Relaxed structures: Ta2W2CN

One point defect at a time was put into Ta2W2CN: N vacancy; W vacancy; Ta interstitial. The perfect cell has 24 atoms. Its lattice was held, and the atoms relaxed.

Ta2W2CN (P2/m), relaxed in PBEsol (VASP):
{"group": "P2/m", "cell": {"a": 4.727, "b": 3.056, "c": 5.318, "beta": 90.1}, "sites": [["C", "1a", 0, 0, 0], ["N", "1f", 0, 0.5, 0.5], ["Ta", "2m", 0.2547, 0, 0.3337], ["W", "2n", 0.2561, 0.5, 0.8446]]}

A neutral N vacancy in Ta2W2CN (P2/m), 24-atom cell, relaxed in PBEsol (VASP):
{"group": "C2/m", "cell": {"a": 9.453, "b": 12.222, "c": 7.108, "beta": 131.57}, "sites": [["C", "8j", 0.2477, 0.3749, 0.9961], ["N", "2c", 0, 0, 0.5], ["N", "4h", 0, 0.25, 0.5], ["Ta", "8j", 0.2098, 0.3756, 0.6626], ["Ta", "8j", 0.211, 0.1246, 0.667], ["W", "4i", 0.0411, 0.5, 0.8364], ["W", "4i", 0.049, 0, 0.8492], ["W", "8j", 0.0425, 0.2503, 0.8414]]}

A neutral W vacancy in Ta2W2CN (P2/m), 24-atom cell, relaxed in PBEsol (VASP):
23
Lattice="-4.7165 0 -5.3182 4.7368 0 -5.3171 -4.7266 -6.1111 -0.0005" pbc="T T T"
W -1.212 -1.474 -9.793
Ta -3.531 -6.098 -8.843
Ta -3.531 -3.068 -8.843
N -4.724 -4.583 -8.022
N 0.014 -1.548 -7.973
Ta -5.891 -6.078 -7.063
Ta -1.19 -3.027 -7.109
W -3.535 -1.551 -6.147
W 1.192 -1.504 -6.146
C -9.423 -6.107 -5.326
C -4.709 -6.109 -5.308
C -4.709 -3.057 -5.308
C 0.03 -3.06 -5.325
W -5.891 -4.583 -4.507
W -1.223 -1.582 -4.475
W -1.186 -4.583 -4.446
Ta -3.507 -6.087 -3.573
Ta -3.507 -3.079 -3.573
N -4.725 -4.583 -2.661
N 0.004 -1.508 -2.656
Ta -1.2 -0.029 -1.791
Ta -1.174 -3.089 -1.745
W -3.522 -4.583 -0.855

A neutral Ta interstitial in Ta2W2CN (P2/m), 24-atom cell, relaxed in PBEsol (VASP):
25
Lattice="-4.7165 0 -5.3182 4.7368 0 -5.3171 -4.7266 -6.1111 -0.0005" pbc="T T T"
W -1.066 -1.507 -9.83
N -0.013 -1.551 -8.05
Ta -3.486 -4.644 -7.864
N -5.433 -4.644 -7.841
Ta -1.203 -3.128 -7.157
Ta -1.351 -0.183 -7.001
W -3.549 -1.792 -6.362
W 1.178 -1.386 -6.361
W -3.219 -4.644 -5.566
C 0.056 -3.089 -5.495
C -4.739 -3.172 -5.329
C -0.013 -0.005 -5.329
W -5.958 -4.644 -4.475
W -0.972 -4.644 -4.457
W -1.076 -1.671 -4.512
Ta 1.451 -2.693 -3.999
Ta -3.275 -0.485 -4
Ta -3.544 -3.147 -3.481
Ta 1.182 -0.031 -3.48
N -0.023 -1.627 -2.732
N -4.724 -4.644 -2.637
Ta -1.213 -0.05 -1.84
Ta -1.361 -2.994 -1.683
W -3.531 -4.644 -0.875
C 0.046 -0.088 -0.177
